Computed properties of Fe2BC3 (Fmm2)

This crystal was modelled from RuB2 (Pmmn) by replacing 75% of the B by C in an ordered pattern, then replacing Ru by Fe.

Method
The geometry is from PBEsol (our DFT code, 420 eV cutoff) under symmetry constraints. Single-point runs followed with SCAN+rVV10 (VASP). Values from the hybrid HSE12s (our DFT code) follow a separate relaxation.

Computing times, on virtual CPUs of a shared AMD EPYC server
Method | k-points | One run
PBEsol (our DFT code) | 7×7×7 | 75 s on 1 CPU
SCAN+rVV10 (VASP) | 7×7×7 | not given
r2SCAN (our DFT code) | 7×7×7 | 82 s on 1 CPU
HSE12s (our DFT code) | 7×7×7 | 96 s on 8 CPUs
PBEsol+DMFT (w2dynamics) | 8×8×8 | not given
One run is the wall time to compute the 12-atom cell from scratch, at fixed geometry with those k-points, plus any analysis of its bands, orbitals and charges, which differs between methods. DMFT's k-points and times are for primitive cells, which can have fewer atoms, and one run covers its bands and all the iterations of its loop.

A machine-learned potential finds that this structure, once disturbed, distorts and gains at least 27 meV per atom. The formation energy's elemental references include diamond-cubic C. HSE12s tends to make a metal's bands too wide and its moments too large, so a GGA is often nearer to measurement. HSE12s is a refit of the screened hybrid HSE06, with more exact exchange of half the range. SCAN+rVV10 is the meta-GGA SCAN with nonlocal correlation for dispersion forces. The density of states is a broadened average over interpolated bands, and can be 20% or more from the value at the Fermi level itself. Bulk Fe2BC3 was computed with parallel spins. At its relaxed geometry under PBEsol, the lower of two antiparallel starts ends about 30 meV per magnetic atom higher, and no other order was tried.

Structure
data_Fe2BC3
_symmetry_space_group_name_H-M 'Fmm2'
_symmetry_Int_Tables_number 42
_cell_length_a 5.254
_cell_length_b 8.835
_cell_length_c 7.767
_cell_angle_alpha 90
_cell_angle_beta 90
_cell_angle_gamma 90
loop_
_atom_site_label
_atom_site_fract_x
_atom_site_fract_y
_atom_site_fract_z
C1 0.2405 0.0852 0.0315
B1 0 0.1595 0.4568
C2 0 0.3401 0.481
Fe1 0.2269 0 0.2867
Fe2 0 0.275 0.2125

Properties
Method | Formation energy (eV/atom) | Spin moment per atom (μB) | Volume per atom (Å³) | Density of states within 0.4 eV of E_F (states/eV per atom)
PBEsol | 0.256 | 0.66 | 7.51 | 0.46
HSE12s | n/a | 1.12 | n/a | 0.16
SCAN+rVV10 | n/a | 0.78 | n/a | 0.35

It has no band gap in PBEsol, and the states at the Fermi level are mainly Fe d. It has none in HSE12s either. The machine-learned potential SevenNet-l3i5 has no result, as it relaxes the parent to another structure. Dynamical mean-field theory (PBEsol+DMFT in w2dynamics; U = 6.6 eV and J = 0.82 eV on Fe d) describes the paramagnet at 600 K. Such results depend on U and J. The paramagnet is a metal whose quasiparticles are damped, so its mass enhancement is rough. It has a mass enhancement of 2.6 and unscreened d moments of up to 1.4 μB.

Stability
At 0 K, PBEsol finds it unstable against strain. In PBEsol it is unstable against its elements.